Crystal record: ZrAu5Ag2 (I4/mmm)

This crystal was built from ZrPd5Ag2 (I4/mmm) by replacing Pd by Au.

Structure relaxed by r2SCAN in the program VASP. Relaxed separately: PBEsol (VASP), the machine-learned potential MACE-MPA-0 and LAK (VASP).

Computing times, on virtual CPUs of a shared Intel Xeon server
Method | k-points | One run
r2SCAN (VASP) | 10×10×10 | 3.5 min on 6 CPUs
PBEsol (VASP) | 10×10×10 | 2.4 min on 2 CPUs
MGGAC (VASP) | 10×10×10 | 5.2 min on 2 CPUs
LAK (VASP) | 10×10×10 | 3.2 min on 6 CPUs
MACE-MPA-0 | n/a | under 1 s on 1 CPU
One run is the wall time to compute the 8-atom cell from scratch, at fixed geometry with those k-points, plus any analysis of its bands, orbitals and charges, which differs between methods.

Optical values are for the mean permittivity over polarisations, from direct transitions, broadened by 0.1 eV or more, and lack excitons, local fields and phonons. They have a k-mesh of their own (14×14×14), which can leave them a few per cent off. Free electrons have Gaussian fillings of 0.2 eV here, and an assumed damping of 0.1 eV. In tests on known metals, the reflectance of orange or red light was typically 5 points off, but up to 30 in coloured ones such as copper and gold. In tests on known crystals, the index and extinction at 193 nm were typically 0.1 off, and at times 0.6. The density of states is a broadened average over interpolated bands, and can be 20% or more from the value at the Fermi level itself.

The crystal is tetragonal (I4/mmm). Its primitive cell in POSCAR format:
ZrAu5Ag2
1.0
-4.2916 0 0
0 4.2916 0
2.1458 -2.1458 -7.8083
Zr Au Ag
1 5 2
Direct
0 0 0
0.5 0.5 0
0.8751 0.3751 0.7502
0.1249 0.6249 0.2498
0.3751 0.8751 0.7502
0.6249 0.1249 0.2498
0.7484 0.7484 0.4967
0.2516 0.2516 0.5033

Property | r2SCAN | PBEsol | MACE-MPA-0 | LAK
Formation energy (eV/atom) | −0.260 | −0.254 | −0.215 | −0.222
Volume per atom (Å³) | 17.98 | 17.37 | 18.49 | 19.62
Reflectance at 589 nm (%) | 57.6 | 56.9 | n/a | 59.1
Refractive index at 589 nm | 2.88 | 3.14 | n/a | 2.50
Extinction coefficient at 193 nm | 1.70 | 1.72 | n/a | 1.61
Bulk modulus (GPa) | n/a | n/a | 109 | n/a
Density of states at E_F (states/eV per atom) | 0.32 | 0.35 | n/a | 0.33

It has no band gap in r2SCAN, and the states at the Fermi level are mainly Zr d and Au d.

At 0 K, MACE-MPA-0 finds no imaginary vibration in a supercell of 32 atoms.